Relaxed structures: SnGeSe4

In SnGeSe4, every Ge atom was replaced by Si, Ti or Zr. Each began in the structure of SnGeSe4, and the atoms and the lattice relaxed within its symmetry.

SnSiSe4 (P-3m1), relaxed in PBE+D3(BJ) (VASP):
{"group": "P-3m1", "cell": {"a": 3.651, "c": 24.143}, "sites": [["Se", "2d", "1/3", "2/3", 0.1988], ["Se", "2d", "1/3", "2/3", 0.4381], ["Se", "2d", "1/3", "2/3", 0.6775], ["Se", "2d", "1/3", "2/3", 0.9385], ["Si", "2c", 0, 0, 0.3804], ["Sn", "2c", 0, 0, 0.1302]]}

SnTiSe4 (P-3m1), relaxed in PBE+D3(BJ) (VASP):
{"group": "P-3m1", "cell": {"a": 3.683, "c": 23.711}, "sites": [["Se", "2d", "1/3", "2/3", 0.2005], ["Se", "2d", "1/3", "2/3", 0.4426], ["Se", "2d", "1/3", "2/3", 0.6815], ["Se", "2d", "1/3", "2/3", 0.9385], ["Sn", "2c", 0, 0, 0.131], ["Ti", "2c", 0, 0, 0.3804]]}

SnZrSe4 (P-3m1), held on the lattice of SnGeSe4, relaxed in PBE+D3(BJ) (VASP) (doubtful):
{"group": "P-3m1", "cell": {"a": 3.774, "c": 22.854}, "sites": [["Se", "2d", "1/3", "2/3", 0.1939], ["Se", "2d", "1/3", "2/3", 0.4432], ["Se", "2d", "1/3", "2/3", 0.6938], ["Se", "2d", "1/3", "2/3", 0.9457], ["Sn", "2c", 0, 0, 0.1243], ["Zr", "2c", 0, 0, 0.3748]]}
